Relaxed structures: K5CuBi2

In K5CuBi2, every Bi atom was replaced by P, As or Sb. Each began in the structure of K5CuBi2, and the atoms and the lattice relaxed within its symmetry.

K5CuP2 (R-3m), relaxed in PBEsol (GPAW):
{"group": "R-3m", "cell": {"a": 5.538, "c": 25.544}, "sites": [["Cu", "3b", 0, 0, 0.5], ["K", "3a", 0, 0, 0], ["K", "6c", 0, 0, 0.1348], ["K", "6c", 0, 0, 0.2828], ["P", "6c", 0, 0, 0.4132]]}

K5CuP2 (R-3m), relaxed in r2SCAN (VASP):
{"group": "R-3m", "cell": {"a": 5.586, "c": 25.679}, "sites": [["Cu", "3b", 0, 0, 0.5], ["K", "3a", 0, 0, 0], ["K", "6c", 0, 0, 0.1356], ["K", "6c", 0, 0, 0.2833], ["P", "6c", 0, 0, 0.4138]]}

K5CuAs2 (R-3m), relaxed in PBEsol (GPAW):
{"group": "R-3m", "cell": {"a": 5.644, "c": 26.274}, "sites": [["As", "6c", 0, 0, 0.4121], ["Cu", "3b", 0, 0, 0.5], ["K", "3a", 0, 0, 0], ["K", "6c", 0, 0, 0.1348], ["K", "6c", 0, 0, 0.2826]]}

K5CuAs2 (R-3m), relaxed in r2SCAN (VASP):
{"group": "R-3m", "cell": {"a": 5.685, "c": 26.409}, "sites": [["As", "6c", 0, 0, 0.4126], ["Cu", "3b", 0, 0, 0.5], ["K", "3a", 0, 0, 0], ["K", "6c", 0, 0, 0.1355], ["K", "6c", 0, 0, 0.2831]]}

K5CuSb2 (R-3m), relaxed in HSE06 (VASP):
{"group": "R-3m", "cell": {"a": 5.963, "c": 28.301}, "sites": [["Cu", "3b", 0, 0, 0.5], ["K", "3a", 0, 0, 0], ["K", "6c", 0, 0, 0.1338], ["K", "6c", 0, 0, 0.2833], ["Sb", "6c", 0, 0, 0.4117]]}

K5CuSb2 (R-3m), relaxed in PBEsol (GPAW):
{"group": "R-3m", "cell": {"a": 5.878, "c": 27.815}, "sites": [["Cu", "3b", 0, 0, 0.5], ["K", "3a", 0, 0, 0], ["K", "6c", 0, 0, 0.1352], ["K", "6c", 0, 0, 0.2829], ["Sb", "6c", 0, 0, 0.4112]]}
